Ta2W2N3 (Imm2)

Ta2W2N3 was built from Nb2W2N3 (Imm2; itself made from Nb4N3 by substitution) by replacing Nb by Ta.

Method
The geometry is from PBE (Quantum ESPRESSO, 50 Ry cutoff) under symmetry constraints. Values from the machine-learned potential PET-OMAD-S follow a separate relaxation.

Computing times, on virtual CPUs of a shared server
Method | k-points | One run
PBE (Quantum ESPRESSO) | 11×11×11 | 3.4 min on 8 CPUs
r2SCAN (VASP) | 11×11×11 | not given
PET-OMAD-S | n/a | under 1 s on 1 CPU
One run is the wall time to compute the 7-atom cell from scratch, at fixed geometry with those k-points, plus any analysis of its bands, orbitals and charges, which differs between methods.

The density of states is a broadened average over interpolated bands, and can be 20% or more from the value at the Fermi level itself.

Structure
The crystal is orthorhombic (Imm2). Its primitive cell in POSCAR format:
Ta2W2N3
1.0
-2.1545 2.1614 4.3415
2.1545 -2.1614 4.3415
2.1545 2.1614 -4.3415
N Ta W
3 2 2
Direct
0.7644 0.2644 0.5
0.2619 0.7619 0.5
0.9828 0.9828 0
0.5094 0.0094 0.5
0.2491 0.2491 0
0.7208 0.7208 0
0.0116 0.5116 0.5

Properties
Property | Method and value
Formation energy (eV/atom) | PBE gives −0.479, PET-OMAD-S gives −0.646
Volume per atom (Å³) | PBE gives 11.55, PET-OMAD-S gives 11.25
Density of states at E_F (states/eV per atom) | PBE gives 0.42

It has no band gap in PBE, and the states at the Fermi level are mainly W d and Ta d.

Stability
At 0 K, PET-OMAD-S finds it unstable, with imaginary vibration at the zone centre (down to 81i cm⁻¹).